Relaxed structures: BSb

In BSb, one B atom in 27 was replaced by C, Zn or Ga. All runs used one cell of 54 atoms, in which the atoms and the lattice relaxed.

BSb (F-43m), relaxed in LAK (VASP):
{"group": "F-43m", "cell": {"a": 5.32}, "sites": [["B", "4d", 0.25, 0.25, 0.75], ["Sb", "4a", 0, 0, 0]]}

C substituting for B in BSb (F-43m), 1 in 27, relaxed in PBEsol (VASP):
{"group": "F-43m", "cell": {"a": 15.684}, "sites": [["B", "16e", 0.0833, 0.0833, 0.0833], ["B", "16e", 0.0834, 0.0834, 0.4166], ["B", "24g", 0.0833, 0.25, 0.25], ["B", "48h", 0.0838, 0.0838, 0.7505], ["C", "4d", 0.25, 0.25, 0.75], ["Sb", "4a", 0, 0, 0], ["Sb", "16e", 0.1667, 0.1667, 0.6667], ["Sb", "16e", 0.1667, 0.1667, 0.3333], ["Sb", "24f", 0, 0, 0.3336], ["Sb", "48h", 0.0001, 0.1666, 0.1666]]}

C substituting for B in BSb (F-43m), 1 in 27, relaxed in LDA (CP2K):
{"group": "F-43m", "cell": {"a": 15.544}, "sites": [["B", "16e", 0.0833, 0.0833, 0.0833], ["B", "16e", 0.0834, 0.0834, 0.4166], ["B", "24g", 0.0833, 0.25, 0.25], ["B", "48h", 0.0838, 0.0838, 0.7506], ["C", "4d", 0.25, 0.25, 0.75], ["Sb", "4a", 0, 0, 0], ["Sb", "16e", 0.1665, 0.1665, 0.6665], ["Sb", "16e", 0.1668, 0.1668, 0.3332], ["Sb", "24f", 0, 0, 0.3337], ["Sb", "48h", 0.0001, 0.1666, 0.1666]]}

Zn substituting for B in BSb (F-43m), 1 in 27, relaxed in PBEsol (VASP):
{"group": "F-43m", "cell": {"a": 15.787}, "sites": [["B", "16e", 0.0833, 0.0833, 0.4167], ["B", "16e", 0.0834, 0.0834, 0.0834], ["B", "24g", 0.0833, 0.25, 0.25], ["B", "48h", 0.0819, 0.0819, 0.7497], ["Sb", "4a", 0, 0, 0], ["Sb", "16e", 0.1607, 0.1607, 0.6607], ["Sb", "16e", 0.1667, 0.1667, 0.3333], ["Sb", "24f", 0, 0, 0.333], ["Sb", "48h", 0.0002, 0.1668, 0.8332], ["Zn", "4d", 0.25, 0.25, 0.75]]}

Zn substituting for B in BSb (F-43m), 1 in 27, relaxed in LDA (CP2K):
{"group": "F-43m", "cell": {"a": 15.652}, "sites": [["B", "16e", 0.0833, 0.0833, 0.4167], ["B", "16e", 0.0834, 0.0834, 0.0834], ["B", "24g", 0.0833, 0.25, 0.25], ["B", "48h", 0.0819, 0.0819, 0.7496], ["Sb", "4a", 0, 0, 0], ["Sb", "16e", 0.1605, 0.1605, 0.6605], ["Sb", "16e", 0.1667, 0.1667, 0.3333], ["Sb", "24f", 0, 0, 0.333], ["Sb", "48h", 0.0002, 0.1668, 0.8332], ["Zn", "4d", 0.25, 0.25, 0.75]]}

Ga substituting for B in BSb (F-43m), 1 in 27, relaxed in PBEsol (VASP):
{"group": "F-43m", "cell": {"a": 15.8}, "sites": [["B", "16e", 0.0834, 0.0834, 0.4166], ["B", "16e", 0.0834, 0.0834, 0.0834], ["B", "24g", 0.0834, 0.25, 0.25], ["B", "48h", 0.0816, 0.0816, 0.7501], ["Ga", "4d", 0.25, 0.25, 0.75], ["Sb", "4a", 0, 0, 0], ["Sb", "16e", 0.1594, 0.1594, 0.6594], ["Sb", "16e", "1/6", "1/6", "1/3"], ["Sb", "24f", 0, 0, 0.333], ["Sb", "48h", 0, 0.1668, 0.1668]]}

Ga substituting for B in BSb (F-43m), 1 in 27, relaxed in LAK (VASP):
{"group": "F-43m", "cell": {"a": 16.069}, "sites": [["B", "16e", 0.0834, 0.0834, 0.0834], ["B", "16e", 0.0834, 0.0834, 0.4166], ["B", "24g", 0.0834, 0.25, 0.25], ["B", "48h", 0.0816, 0.0816, 0.7498], ["Ga", "4d", 0.25, 0.25, 0.75], ["Sb", "4a", 0, 0, 0], ["Sb", "16e", 0.1595, 0.1595, 0.6595], ["Sb", "16e", 0.1667, 0.1667, 0.3333], ["Sb", "24f", 0, 0, 0.3329], ["Sb", "48h", 0, 0.1668, 0.1668]]}

Ga substituting for B in BSb (F-43m), 1 in 27, relaxed in LDA (CP2K):
{"group": "F-43m", "cell": {"a": 15.663}, "sites": [["B", "16e", 0.0834, 0.0834, 0.4166], ["B", "16e", 0.0834, 0.0834, 0.0834], ["B", "24g", 0.0834, 0.25, 0.25], ["B", "48h", 0.0816, 0.0816, 0.7499], ["Ga", "4d", 0.25, 0.25, 0.75], ["Sb", "4a", 0, 0, 0], ["Sb", "16e", 0.1594, 0.1594, 0.6594], ["Sb", "16e", "1/6", "1/6", "1/3"], ["Sb", "24f", 0, 0, 0.3329], ["Sb", "48h", 0, 0.1668, 0.1668]]}
